Relaxed structures: CdZn4S4Se

One point defect at a time was put into CdZn4S4Se: Zn vacancy (site 2 of 4); Zn vacancy (site 4 of 4). The perfect cell has 30 atoms. Its lattice was held, and the atoms relaxed.

CdZn4S4Se (Imm2), relaxed in PBE (VASP):
{"group": "Imm2", "cell": {"a": 3.935, "b": 3.952, "c": 28.182}, "sites": [["Cd", "2b", 0, 0.5, 0.3043], ["S", "2a", 0, 0, 0.1428], ["S", "2a", 0, 0, 0.3614], ["S", "2a", 0, 0, 0.5488], ["S", "2a", 0, 0, 0.955], ["Se", "2a", 0, 0, 0.7419], ["Zn", "2b", 0, 0.5, 0.0958], ["Zn", "2b", 0, 0.5, 0.502], ["Zn", "2b", 0, 0.5, 0.69], ["Zn", "2b", 0, 0.5, 0.9081]]}

A neutral Zn vacancy (site 2 of 4) in CdZn4S4Se (Imm2), 30-atom cell, spin-polarized, relaxed in PBE (VASP):
29
Lattice="3.9517 3.9355 0 3.9517 -7.8709 0 -1.9758 -1.9677 -14.0909" pbc="T T T"
Zn -0.037 -3.934 -13.985
Zn 3.989 -3.937 -13.985
Zn 0 0 -13.937
S 1.973 -7.842 -12.707
S 1.976 -3.935 -12.718
S 1.979 -0.029 -12.707
Zn 1.997 -5.926 -11.401
Zn 1.955 -1.945 -11.401
S 3.918 -5.902 -10.082
S 0.034 -1.969 -10.082
S 3.952 -1.968 -10.062
Zn 0 0 -8.859
Zn 3.948 -3.976 -8.812
Zn 3.955 0.041 -8.812
Se 1.976 -3.935 -7.279
Se 5.929 -3.939 -7.299
Se 1.974 0.004 -7.299
Cd 1.974 -5.914 -5.51
Cd 1.978 -1.957 -5.51
Cd 1.976 1.968 -5.514
S 3.952 -5.903 -3.905
S 3.952 -1.968 -3.903
S 3.951 1.968 -3.905
Zn 3.959 -3.936 -2.556
Zn 0 0 -2.555
Zn 3.944 0.001 -2.556
S 1.976 -3.935 -1.265
S 5.931 -3.936 -1.252
S 1.972 0.001 -1.252

A neutral Zn vacancy (site 4 of 4) in CdZn4S4Se (Imm2), 30-atom cell, spin-polarized, relaxed in PBE (VASP):
29
Lattice="3.9517 3.9355 0 3.9517 -7.8709 0 -1.9758 -1.9677 -14.0909" pbc="T T T"
Zn 3.955 -3.903 -14.078
Zn -0.003 -0.033 -14.078
S 1.976 -7.871 -12.71
S 1.977 -3.93 -12.73
S 1.975 -0.005 -12.73
Zn 1.972 -5.892 -11.42
Zn 1.976 -1.968 -11.421
Zn 1.979 1.956 -11.42
S 3.952 -5.903 -10.075
S 0.001 -1.972 -10.07
S 3.951 -1.964 -10.07
Zn 3.942 -3.936 -8.751
Zn 0.009 0 -8.751
Zn 3.952 0 -8.73
Se 1.979 -3.928 -7.255
Se 5.928 -3.935 -7.285
Se 1.972 -0.007 -7.255
Cd 1.92 -5.917 -5.454
Cd 2.032 1.981 -5.454
Cd 1.976 -1.968 -5.388
S 3.952 -5.903 -3.923
S 3.96 -1.967 -3.872
S 3.943 1.967 -3.872
Zn 3.936 -3.91 -2.596
Zn 0.016 -0.025 -2.596
S 2.027 -3.941 -1.267
S 5.928 -3.935 -1.264
S 1.925 0.006 -1.267
Zn 1.976 -1.968 -0.039
